Relaxed structures: PtNiSe2

Sheets with different numbers of (0001) layers were taken from layered PtNiSe2, stacked as in the bulk. Each sheet stands free in vacuum, and its atoms and in-plane lattice relaxed.

A sheet of PtNiSe2 (R3m), 1 layer, relaxed in PBE+D3(BJ) (VASP):
4
Lattice="3.6344 0 0 -1.8172 3.1475 0 0 0 16.674" pbc="T T F"
Se 0 0 6.481
Pt 0 2.098 7.749
Ni 1.817 1.049 9.258
Se 0 0 10.173

A sheet of PtNiSe2 (R3m), 2 layers, relaxed in PBE+D3(BJ) (VASP):
8
Lattice="3.6396 0 0 -1.8198 3.152 0 0 0 22.826" pbc="T T F"
Se 0 0 6.504
Pt 0 2.101 7.755
Ni 1.82 1.051 9.24
Se 0 0 10.183
Se 0 2.101 12.633
Pt 1.82 1.051 13.896
Ni 0 0 15.401
Se 0 2.101 16.318

A sheet of PtNiSe2 (R3m), 4 layers, relaxed in PBE+D3(BJ) (VASP):
16
Lattice="3.6415 0 0 -1.8208 3.1536 0 0 0 35.13" pbc="T T F"
Se 0 0 6.484
Pt 0 2.102 7.731
Ni 1.821 1.051 9.222
Se 0 0 10.16
Se 0 2.102 12.638
Pt 1.821 1.051 13.886
Ni 0 0 15.377
Se 0 2.102 16.309
Se 1.821 1.051 18.821
Pt 0 0 20.064
Ni 0 2.102 21.554
Se 1.821 1.051 22.49
Se 0 0 24.964
Pt 0 2.102 26.222
Ni 1.821 1.051 27.729
Se 0 0 28.642
